Relaxed structures: Se

One point defect at a time was put into pure Se: Se vacancy; Se interstitial; H interstitial. The perfect cell has 27 atoms. Its lattice was held, and the atoms relaxed.

A neutral H interstitial in Se (P3221), 27-atom cell, relaxed in PBEsol (VASP):
28
Lattice="0 6.9891 5.1291 -6.0527 3.4945 -5.1291 -6.0527 -3.4945 5.1291" pbc="T T T"
H -5.769 3.986 -2.565
Se -4.669 3.42 -1.431
Se -2.517 2.63 0
Se -8.517 6.157 0.025
Se -4.485 6.197 0.028
Se -6.418 2.728 0.067
Se -0.756 1.162 1.431
Se -8.586 0.898 1.703
Se -4.51 0.886 1.725
Se -10.556 4.399 1.708
Se -8.51 7.912 1.7
Se -4.511 7.939 1.719
Se -6.473 4.423 1.756
Se -2.475 4.389 1.751
Se -7.067 0.051 3.379
Se -2.974 0.063 3.411
Se -9.071 3.541 3.421
Se -0.982 3.497 3.427
Se -3.031 7.02 3.404
Se -7.051 7.07 3.429
Se -4.999 3.529 3.466
Se -4.497 -0.785 5.101
Se -6.521 2.684 5.129
Se -8.567 6.186 5.104
Se -4.509 6.168 5.129
Se -0.481 6.29 5.062
Se -6.55 4.424 6.792
Se -5.039 3.595 8.502
